Relaxed structures: PtSeTe

In PtSeTe, one Pt atom in 12 (next to 6 Se) was replaced by V or Ga. All runs used one cell of 36 atoms, in which the atoms and the lattice relaxed.

PtSeTe (C2/m), relaxed in r2SCAN+D3(BJ):
{"group": "C2/m", "cell": {"a": 12.496, "b": 3.891, "c": 12.419, "beta": 114.43}, "sites": [["Pt", "2b", 0, 0.5, 0], ["Pt", "2c", 0, 0, 0.5], ["Pt", "4i", 0.2399, 0.5, 0.7429], ["Se", "4i", 0.0989, 0, 0.7231], ["Se", "4i", 0.1382, 0.5, 0.5183], ["Te", "4i", 0.1081, 0.5, 0.2384], ["Te", "4i", 0.1531, 0, 0.0218]]}

PtSeTe (C2/m), relaxed in rVV10:
{"group": "C2/m", "cell": {"a": 12.713, "b": 3.978, "c": 12.603, "beta": 113.95}, "sites": [["Pt", "2b", 0, 0.5, 0], ["Pt", "2c", 0, 0, 0.5], ["Pt", "4i", 0.2418, 0.5, 0.7419], ["Se", "4i", 0.1005, 0, 0.7235], ["Se", "4i", 0.1386, 0.5, 0.5163], ["Te", "4i", 0.1061, 0.5, 0.2403], ["Te", "4i", 0.1527, 0, 0.022]]}

V substituting for Pt (next to 6 Se) in PtSeTe (C2/m), 1 in 12, spin-polarized, relaxed in r2SCAN+D3(BJ):
{"group": "C2/m", "cell": {"a": 12.552, "b": 11.668, "c": 12.413, "beta": 114.84}, "sites": [["Pt", "2b", 0, 0.5, 0], ["Pt", "4g", 0, 0.1671, 0], ["Pt", "4h", 0, 0.3339, 0.5], ["Pt", "4i", 0.2408, 0.5, 0.741], ["Pt", "8j", 0.2391, 0.1669, 0.7422], ["Se", "4i", 0.0984, 0, 0.7263], ["Se", "4i", 0.1383, 0.5, 0.516], ["Se", "8j", 0.1005, 0.3336, 0.7226], ["Se", "8j", 0.1387, 0.1695, 0.5162], ["Te", "4i", 0.1108, 0.5, 0.2396], ["Te", "4i", 0.1524, 0, 0.0232], ["Te", "8j", 0.1087, 0.1672, 0.24], ["Te", "8j", 0.1525, 0.3336, 0.0215], ["V", "2c", 0, 0, 0.5]]}

V substituting for Pt (next to 6 Se) in PtSeTe (C2/m), 1 in 12, spin-polarized, relaxed in rVV10:
{"group": "C2/m", "cell": {"a": 12.776, "b": 11.912, "c": 12.623, "beta": 114.6}, "sites": [["Pt", "2b", 0, 0.5, 0], ["Pt", "4g", 0, 0.1674, 0], ["Pt", "4h", 0, 0.3333, 0.5], ["Pt", "4i", 0.2423, 0.5, 0.741], ["Pt", "8j", 0.2399, 0.1663, 0.7412], ["Se", "4i", 0.0965, 0, 0.7239], ["Se", "4i", 0.1385, 0.5, 0.5152], ["Se", "8j", 0.1013, 0.3333, 0.7233], ["Se", "8j", 0.1381, 0.1672, 0.5141], ["Te", "4i", 0.109, 0.5, 0.2412], ["Te", "4i", 0.1521, 0, 0.0227], ["Te", "8j", 0.1072, 0.1677, 0.241], ["Te", "8j", 0.1529, 0.334, 0.0216], ["V", "2c", 0, 0, 0.5]]}

Ga substituting for Pt (next to 6 Se) in PtSeTe (C2/m), 1 in 12, relaxed in r2SCAN+D3(BJ):
{"group": "C2/m", "cell": {"a": 12.6, "b": 11.637, "c": 12.433, "beta": 114.88}, "sites": [["Ga", "2c", 0, 0, 0.5], ["Pt", "2b", 0, 0.5, 0], ["Pt", "4g", 0, 0.1669, 0], ["Pt", "4h", 0, 0.3326, 0.5], ["Pt", "4i", 0.2406, 0.5, 0.7409], ["Pt", "8j", 0.2393, 0.1666, 0.7419], ["Se", "4i", 0.1007, 0, 0.7286], ["Se", "4i", 0.1374, 0.5, 0.516], ["Se", "8j", 0.1007, 0.3336, 0.7227], ["Se", "8j", 0.1409, 0.1708, 0.5172], ["Te", "4i", 0.11, 0.5, 0.2391], ["Te", "4i", 0.1525, 0, 0.0234], ["Te", "8j", 0.1087, 0.1671, 0.2398], ["Te", "8j", 0.1526, 0.3334, 0.022]]}

Ga substituting for Pt (next to 6 Se) in PtSeTe (C2/m), 1 in 12, relaxed in rVV10:
{"group": "C2/m", "cell": {"a": 12.809, "b": 11.907, "c": 12.603, "beta": 114.3}, "sites": [["Ga", "2c", 0, 0, 0.5], ["Pt", "2b", 0, 0.5, 0], ["Pt", "4g", 0, 0.1668, 0], ["Pt", "4h", 0, 0.3327, 0.5], ["Pt", "4i", 0.2421, 0.5, 0.7406], ["Pt", "8j", 0.241, 0.1666, 0.7416], ["Se", "4i", 0.1028, 0, 0.7304], ["Se", "4i", 0.1378, 0.5, 0.5145], ["Se", "8j", 0.1017, 0.3337, 0.7237], ["Se", "8j", 0.1417, 0.1715, 0.5161], ["Te", "4i", 0.1082, 0.5, 0.241], ["Te", "4i", 0.1522, 0, 0.0227], ["Te", "8j", 0.1071, 0.167, 0.2414], ["Te", "8j", 0.152, 0.3333, 0.0212]]}
